Crystal record: CaAl2PbSi (P3m1)

The starting structure is that of CaAl2Si2 (P-3m1), with half of the Si replaced by Pb in one ordered arrangement.

PBE: plane-wave DFT (Quantum ESPRESSO), gave the structure
PET-OMAD-S: machine-learned potential, relaxed for itself

Computing times, on virtual CPUs of a shared server
Method | k-points | One run
PBE (Quantum ESPRESSO) | 10×10×5 | 74 s on 2 CPUs
PET-OMAD-S | n/a | under 1 s on 1 CPU
One run is the wall time to compute the 5-atom cell from scratch, at fixed geometry with those k-points, plus any analysis of its bands, orbitals and charges, which differs between methods.

The density of states is a broadened average over interpolated bands, and can be 20% or more from the value at the Fermi level itself.

Property | PBE | PET-OMAD-S
Formation energy (eV/atom) | −0.140 | −0.165
Volume per atom (Å³) | 24.42 | 23.65
Bulk modulus (GPa) | n/a | 48
Density of states at E_F (states/eV per atom) | 0.25 | n/a
Highest phonon at Γ (cm⁻¹) | n/a | 321

It has no band gap in PBE.

At 0 K, PBE in the program GPAW finds no imaginary vibration at the zone centre.

The crystal is trigonal (P3m1). Its primitive cell in POSCAR format:
CaAl2PbSi
1.0
4.3411 0 0
-2.1706 3.7595 0
0 0 7.4819
Al Si Ca Pb
2 1 1 1
Direct
0 0 0.3584
0.6667 0.3333 0.6004
0.6667 0.3333 0.2615
0.3333 0.6667 0.0275
0 0 0.7522